Relaxed structures: V2GaC

In V2GaC, one Ga atom in 8 was replaced by Sc, Zr or Hf. All runs used one cell of 32 atoms, in which the atoms and the lattice relaxed.

V2GaC (P63/mmc), relaxed in HISS:
{"group": "P6_3/mmc", "cell": {"a": 2.885, "c": 12.63}, "sites": [["C", "2a", 0, 0, 0], ["Ga", "2c", "1/3", "2/3", 0.25], ["V", "4f", "1/3", "2/3", 0.5851]]}

Sc substituting for Ga in V2GaC (P63/mmc), 1 in 8, relaxed in r2SCAN:
{"group": "P-6m2", "cell": {"a": 5.821, "c": 13.044}, "sites": [["C", "2h", "1/3", "2/3", 0.2563], ["C", "6n", 0.3351, 0.1676, 0.2532], ["Ga", "1f", "2/3", "1/3", 0.5], ["Ga", "3j", 0.0103, 0.5052, 0], ["Ga", "3k", 0.1658, 0.3316, 0.5], ["Sc", "1a", 0, 0, 0], ["V", "2g", 0, 0, 0.3385], ["V", "2i", "2/3", "1/3", 0.1651], ["V", "6n", 0.169, 0.338, 0.1717], ["V", "6n", 0.5016, 0.0031, 0.3395]]}

Sc substituting for Ga in V2GaC (P63/mmc), 1 in 8, relaxed in PBEsol:
{"group": "P-6m2", "cell": {"a": 5.794, "c": 12.945}, "sites": [["C", "2h", "1/3", "2/3", 0.2556], ["C", "6n", 0.3352, 0.1676, 0.2531], ["Ga", "1f", "2/3", "1/3", 0.5], ["Ga", "3j", 0.0094, 0.5047, 0], ["Ga", "3k", 0.1658, 0.3316, 0.5], ["Sc", "1a", 0, 0, 0], ["V", "2g", 0, 0, 0.338], ["V", "2i", "2/3", "1/3", 0.1655], ["V", "6n", 0.1686, 0.3372, 0.1713], ["V", "6n", 0.5014, 0.0028, 0.339]]}

Sc substituting for Ga in V2GaC (P63/mmc), 1 in 8, relaxed in r2SCAN+SOC:
{"group": "P-6m2", "cell": {"a": 5.821, "c": 13.045}, "sites": [["C", "2h", "1/3", "2/3", 0.2564], ["C", "6n", 0.3351, 0.1676, 0.2532], ["Ga", "1f", "2/3", "1/3", 0.5], ["Ga", "3j", 0.0103, 0.5052, 0], ["Ga", "3k", 0.1658, 0.3317, 0.5], ["Sc", "1a", 0, 0, 0], ["V", "2g", 0, 0, 0.3384], ["V", "2i", "2/3", "1/3", 0.165], ["V", "6n", 0.169, 0.3381, 0.1717], ["V", "6n", 0.5016, 0.0032, 0.3395]]}

Sc substituting for Ga in V2GaC (P63/mmc), 1 in 8, relaxed in HSE06:
{"group": "P-6m2", "cell": {"a": 5.786, "c": 13.002}, "sites": [["C", "2h", "1/3", "2/3", 0.2567], ["C", "6n", 0.335, 0.1675, 0.2532], ["Ga", "1f", "2/3", "1/3", 0.5], ["Ga", "3j", 0.0094, 0.5047, 0], ["Ga", "3k", 0.1661, 0.3322, 0.5], ["Sc", "1a", 0, 0, 0], ["V", "2g", 0, 0, 0.3373], ["V", "2i", "2/3", "1/3", 0.1664], ["V", "6n", 0.1698, 0.3396, 0.1727], ["V", "6n", 0.5018, 0.0036, 0.3388]]}

Sc substituting for Ga in V2GaC (P63/mmc), 1 in 8, relaxed in HISS:
{"group": "P-6m2", "cell": {"a": 5.73, "c": 13.01}, "sites": [["C", "2h", "1/3", "2/3", 0.258], ["C", "6n", 0.3341, 0.1671, 0.2528], ["Ga", "1f", "2/3", "1/3", 0.5], ["Ga", "3j", 0.0092, 0.5046, 0], ["Ga", "3k", 0.1664, 0.3329, 0.5], ["Sc", "1a", 0, 0, 0], ["V", "2g", 0, 0, 0.3376], ["V", "2i", "2/3", "1/3", 0.1654], ["V", "6n", 0.1715, 0.343, 0.1721], ["V", "6n", 0.5023, 0.0046, 0.3397]]}

Zr substituting for Ga in V2GaC (P63/mmc), 1 in 8, relaxed in r2SCAN:
{"group": "P-6m2", "cell": {"a": 5.825, "c": 13.057}, "sites": [["C", "2h", "1/3", "2/3", 0.2571], ["C", "6n", 0.3355, 0.1677, 0.2534], ["Ga", "1f", "2/3", "1/3", 0.5], ["Ga", "3j", 0.0136, 0.5068, 0], ["Ga", "3k", 0.1658, 0.3316, 0.5], ["V", "2g", 0, 0, 0.3386], ["V", "2i", "2/3", "1/3", 0.165], ["V", "6n", 0.1685, 0.337, 0.1721], ["V", "6n", 0.5017, 0.0034, 0.3396], ["Zr", "1a", 0, 0, 0]]}

Zr substituting for Ga in V2GaC (P63/mmc), 1 in 8, relaxed in PBEsol:
{"group": "P-6m2", "cell": {"a": 5.799, "c": 12.946}, "sites": [["C", "2h", "1/3", "2/3", 0.2562], ["C", "6n", 0.3355, 0.1678, 0.2532], ["Ga", "1f", "2/3", "1/3", 0.5], ["Ga", "3j", 0.0123, 0.5062, 0], ["Ga", "3k", 0.1658, 0.3317, 0.5], ["V", "2g", 0, 0, 0.3381], ["V", "2i", "2/3", "1/3", 0.1654], ["V", "6n", 0.168, 0.336, 0.1715], ["V", "6n", 0.5015, 0.003, 0.339], ["Zr", "1a", 0, 0, 0]]}

Zr substituting for Ga in V2GaC (P63/mmc), 1 in 8, relaxed in r2SCAN+SOC:
{"group": "P-6m2", "cell": {"a": 5.825, "c": 13.058}, "sites": [["C", "2h", "1/3", "2/3", 0.2571], ["C", "6n", 0.3355, 0.1677, 0.2534], ["Ga", "1f", "2/3", "1/3", 0.5], ["Ga", "3j", 0.0135, 0.5068, 0], ["Ga", "3k", 0.1658, 0.3316, 0.5], ["V", "2g", 0, 0, 0.3386], ["V", "2i", "2/3", "1/3", 0.165], ["V", "6n", 0.1685, 0.3371, 0.1721], ["V", "6n", 0.5017, 0.0034, 0.3396], ["Zr", "1a", 0, 0, 0]]}

Zr substituting for Ga in V2GaC (P63/mmc), 1 in 8, relaxed in HSE06:
{"group": "P-6m2", "cell": {"a": 5.781, "c": 13.043}, "sites": [["C", "2h", "1/3", "2/3", 0.258], ["C", "6n", 0.3353, 0.1677, 0.253], ["Ga", "1f", "2/3", "1/3", 0.5], ["Ga", "3j", 0.0126, 0.5063, 0], ["Ga", "3k", 0.1659, 0.3319, 0.5], ["V", "2g", 0, 0, 0.3373], ["V", "2i", "2/3", "1/3", 0.1662], ["V", "6n", 0.1697, 0.3394, 0.1727], ["V", "6n", 0.5021, 0.0041, 0.3391], ["Zr", "1a", 0, 0, 0]]}

Zr substituting for Ga in V2GaC (P63/mmc), 1 in 8, relaxed in HISS:
{"group": "P-6m2", "cell": {"a": 5.726, "c": 13.061}, "sites": [["C", "2h", "1/3", "2/3", 0.2595], ["C", "6n", 0.3347, 0.1673, 0.2531], ["Ga", "1f", "2/3", "1/3", 0.5], ["Ga", "3j", 0.0119, 0.506, 0], ["Ga", "3k", 0.1662, 0.3324, 0.5], ["V", "2g", 0, 0, 0.3379], ["V", "2i", "2/3", "1/3", 0.1653], ["V", "6n", 0.1714, 0.3427, 0.1722], ["V", "6n", 0.5024, 0.0048, 0.3401], ["Zr", "1a", 0, 0, 0]]}

Hf substituting for Ga in V2GaC (P63/mmc), 1 in 8, relaxed in r2SCAN:
{"group": "P-6m2", "cell": {"a": 5.817, "c": 13.054}, "sites": [["C", "2h", "1/3", "2/3", 0.257], ["C", "6n", 0.3353, 0.1677, 0.2531], ["Ga", "1f", "2/3", "1/3", 0.5], ["Ga", "3j", 0.0124, 0.5062, 0], ["Ga", "3k", 0.1659, 0.3317, 0.5], ["Hf", "1a", 0, 0, 0], ["V", "2g", 0, 0, 0.3384], ["V", "2i", "2/3", "1/3", 0.1647], ["V", "6n", 0.1687, 0.3373, 0.1713], ["V", "6n", 0.5016, 0.0032, 0.3395]]}

Hf substituting for Ga in V2GaC (P63/mmc), 1 in 8, relaxed in PBEsol:
{"group": "P-6m2", "cell": {"a": 5.793, "c": 12.949}, "sites": [["C", "2h", "1/3", "2/3", 0.2562], ["C", "6n", 0.3353, 0.1677, 0.253], ["Ga", "1f", "2/3", "1/3", 0.5], ["Ga", "3j", 0.0111, 0.5055, 0], ["Ga", "3k", 0.1658, 0.3317, 0.5], ["Hf", "1a", 0, 0, 0], ["V", "2g", 0, 0, 0.338], ["V", "2i", "2/3", "1/3", 0.1653], ["V", "6n", 0.1682, 0.3364, 0.171], ["V", "6n", 0.5014, 0.0029, 0.339]]}

Hf substituting for Ga in V2GaC (P63/mmc), 1 in 8, relaxed in r2SCAN+SOC:
{"group": "P-6m2", "cell": {"a": 5.817, "c": 13.052}, "sites": [["C", "2h", "1/3", "2/3", 0.257], ["C", "6n", 0.3353, 0.1676, 0.2531], ["Ga", "1f", "2/3", "1/3", 0.5], ["Ga", "3j", 0.0124, 0.5062, 0], ["Ga", "3k", 0.1659, 0.3318, 0.5], ["Hf", "1a", 0, 0, 0], ["V", "2g", 0, 0, 0.3384], ["V", "2i", "2/3", "1/3", 0.1647], ["V", "6n", 0.1687, 0.3373, 0.1712], ["V", "6n", 0.5016, 0.0032, 0.3395]]}

Hf substituting for Ga in V2GaC (P63/mmc), 1 in 8, relaxed in HSE06:
{"group": "P-6m2", "cell": {"a": 5.773, "c": 13.047}, "sites": [["C", "2h", "1/3", "2/3", 0.258], ["C", "6n", 0.335, 0.1675, 0.2528], ["Ga", "1f", "2/3", "1/3", 0.5], ["Ga", "3j", 0.0116, 0.5058, 0], ["Ga", "3k", 0.1661, 0.3322, 0.5], ["Hf", "1a", 0, 0, 0], ["V", "2g", 0, 0, 0.3373], ["V", "2i", "2/3", "1/3", 0.1658], ["V", "6n", 0.1699, 0.3398, 0.1719], ["V", "6n", 0.502, 0.004, 0.3391]]}

Hf substituting for Ga in V2GaC (P63/mmc), 1 in 8, relaxed in HISS:
{"group": "P-6m2", "cell": {"a": 5.723, "c": 13.041}, "sites": [["C", "2h", "1/3", "2/3", 0.2591], ["C", "6n", 0.3346, 0.1673, 0.2527], ["Ga", "1f", "2/3", "1/3", 0.5], ["Ga", "3j", 0.0111, 0.5056, 0], ["Ga", "3k", 0.1662, 0.3324, 0.5], ["Hf", "1a", 0, 0, 0], ["V", "2g", 0, 0, 0.3377], ["V", "2i", "2/3", "1/3", 0.1651], ["V", "6n", 0.1713, 0.3426, 0.1714], ["V", "6n", 0.5023, 0.0045, 0.3399]]}
